Relaxed structures: Mo2S3

In Mo2S3, a fraction x of the Mo atoms was replaced by W. Every composition used one cell of 10 atoms with 4 of these sites, and the atoms and the lattice relaxed.

Mo2S3 (P21/m), relaxed in r2SCAN (VASP):
{"group": "P2_1/m", "cell": {"a": 6.139, "b": 3.212, "c": 8.676, "beta": 102.64}, "sites": [["Mo", "2e", 0.1071, 0.75, 0.1229], ["Mo", "2e", 0.3147, 0.75, 0.5112], ["S", "2e", 0.029, 0.25, 0.3417], ["S", "2e", 0.2739, 0.25, 0.9859], ["S", "2e", 0.4956, 0.25, 0.6958]]}

Mo2S3 (P21/m), relaxed in PBEsol (VASP):
{"group": "P2_1/m", "cell": {"a": 6.054, "b": 3.158, "c": 8.53, "beta": 102.57}, "sites": [["Mo", "2e", 0.1096, 0.75, 0.1291], ["Mo", "2e", 0.311, 0.75, 0.5099], ["S", "2e", 0.0248, 0.25, 0.3428], ["S", "2e", 0.2758, 0.25, 0.9843], ["S", "2e", 0.4923, 0.25, 0.6996]]}

Mo2S3 (P21/m), relaxed in SOGGA11 (VASP):
{"group": "P2_1/m", "cell": {"a": 6.006, "b": 3.185, "c": 8.542, "beta": 102.03}, "sites": [["Mo", "2e", 0.1098, 0.75, 0.1258], ["Mo", "2e", 0.3113, 0.75, 0.5125], ["S", "2e", 0.0248, 0.25, 0.3419], ["S", "2e", 0.2793, 0.25, 0.9834], ["S", "2e", 0.4925, 0.25, 0.6999]]}

Mo3WS6 (Pm), relaxed in PBEsol (VASP):
{"group": "Pm", "cell": {"a": 6.076, "b": 3.162, "c": 8.507, "beta": 102.6}, "sites": [["Mo", "1a", 0.6888, 0, 0.4891], ["Mo", "1a", 0.8894, 0, 0.873], ["Mo", "1b", 0.3123, 0.5, 0.5117], ["S", "1a", 0.0246, 0, 0.3401], ["S", "1a", 0.2776, 0, 0.9835], ["S", "1a", 0.4952, 0, 0.7], ["S", "1b", 0.5047, 0.5, 0.3003], ["S", "1b", 0.7231, 0.5, 0.0178], ["S", "1b", 0.9749, 0.5, 0.6566], ["W", "1b", 0.1095, 0.5, 0.128]]}

Mo3WS6 (Pm), relaxed in SOGGA11 (VASP):
{"group": "Pm", "cell": {"a": 6.028, "b": 3.194, "c": 8.521, "beta": 102.03}, "sites": [["Mo", "1a", 0.6891, 0, 0.4862], ["Mo", "1a", 0.8892, 0, 0.8776], ["Mo", "1b", 0.3131, 0.5, 0.5152], ["S", "1a", 0.0244, 0, 0.339], ["S", "1a", 0.2824, 0, 0.9822], ["S", "1a", 0.4964, 0, 0.7], ["S", "1b", 0.5038, 0.5, 0.3006], ["S", "1b", 0.7175, 0.5, 0.0182], ["S", "1b", 0.9749, 0.5, 0.6574], ["W", "1b", 0.109, 0.5, 0.1237]]}

MoWS3 (Pm), relaxed in PBEsol (VASP):
{"group": "Pm", "cell": {"a": 6.061, "b": 3.161, "c": 8.534, "beta": 102.64}, "sites": [["Mo", "1a", 0.8879, 0, 0.8731], ["Mo", "1b", 0.3131, 0.5, 0.5106], ["S", "1a", 0.024, 0, 0.3408], ["S", "1a", 0.2767, 0, 0.9849], ["S", "1a", 0.4942, 0, 0.7003], ["S", "1b", 0.509, 0.5, 0.2991], ["S", "1b", 0.7218, 0.5, 0.0171], ["S", "1b", 0.975, 0.5, 0.6549], ["W", "1a", 0.6904, 0, 0.4902], ["W", "1b", 0.1081, 0.5, 0.129]]}

MoWS3 (Pm), relaxed in SOGGA11 (VASP):
{"group": "Pm", "cell": {"a": 6.011, "b": 3.199, "c": 8.565, "beta": 102.13}, "sites": [["Mo", "1a", 0.8876, 0, 0.8796], ["Mo", "1b", 0.3147, 0.5, 0.5137], ["S", "1a", 0.0245, 0, 0.3392], ["S", "1a", 0.2821, 0, 0.9841], ["S", "1a", 0.4951, 0, 0.7006], ["S", "1b", 0.5078, 0.5, 0.2986], ["S", "1b", 0.715, 0.5, 0.0175], ["S", "1b", 0.975, 0.5, 0.6557], ["W", "1a", 0.6911, 0, 0.4874], ["W", "1b", 0.1073, 0.5, 0.1237]]}

MoW3S6 (Pm), relaxed in PBEsol (VASP):
{"group": "Pm", "cell": {"a": 6.079, "b": 3.162, "c": 8.511, "beta": 102.63}, "sites": [["Mo", "1a", 0.6865, 0, 0.4879], ["S", "1a", 0.0245, 0, 0.3423], ["S", "1a", 0.2807, 0, 0.982], ["S", "1a", 0.4946, 0, 0.7011], ["S", "1b", 0.5024, 0.5, 0.2995], ["S", "1b", 0.7217, 0.5, 0.0174], ["S", "1b", 0.976, 0.5, 0.6588], ["W", "1a", 0.8913, 0, 0.8738], ["W", "1b", 0.1117, 0.5, 0.1253], ["W", "1b", 0.3106, 0.5, 0.5118]]}

MoW3S6 (Pm), relaxed in SOGGA11 (VASP):
{"group": "Pm", "cell": {"a": 6.036, "b": 3.199, "c": 8.548, "beta": 102.08}, "sites": [["Mo", "1a", 0.6856, 0, 0.4849], ["S", "1a", 0.0244, 0, 0.3416], ["S", "1a", 0.2868, 0, 0.9812], ["S", "1a", 0.4959, 0, 0.7014], ["S", "1b", 0.5018, 0.5, 0.2998], ["S", "1b", 0.7163, 0.5, 0.0179], ["S", "1b", 0.9753, 0.5, 0.6596], ["W", "1a", 0.8919, 0, 0.878], ["W", "1b", 0.1117, 0.5, 0.1207], ["W", "1b", 0.3104, 0.5, 0.515]]}

W2S3 (P21/m), relaxed in r2SCAN (VASP):
{"group": "P2_1/m", "cell": {"a": 6.128, "b": 3.214, "c": 8.681, "beta": 102.82}, "sites": [["S", "2e", 0.028, 0.25, 0.3425], ["S", "2e", 0.2792, 0.25, 0.985], ["S", "2e", 0.4979, 0.25, 0.698], ["W", "2e", 0.1075, 0.75, 0.1182], ["W", "2e", 0.3163, 0.75, 0.5128]]}

W2S3 (P21/m), relaxed in PBEsol (VASP):
{"group": "P2_1/m", "cell": {"a": 6.063, "b": 3.16, "c": 8.537, "beta": 102.67}, "sites": [["S", "2e", 0.0239, 0.25, 0.3429], ["S", "2e", 0.2796, 0.25, 0.9831], ["S", "2e", 0.4934, 0.25, 0.7018], ["W", "2e", 0.1105, 0.75, 0.1264], ["W", "2e", 0.3117, 0.75, 0.5108]]}

W2S3 (P21/m), relaxed in SOGGA11 (VASP):
{"group": "P2_1/m", "cell": {"a": 6.014, "b": 3.202, "c": 8.591, "beta": 102.12}, "sites": [["S", "2e", 0.0245, 0.25, 0.3419], ["S", "2e", 0.2867, 0.25, 0.9826], ["S", "2e", 0.4946, 0.25, 0.7025], ["W", "2e", 0.1099, 0.75, 0.1201], ["W", "2e", 0.3123, 0.75, 0.5139]]}
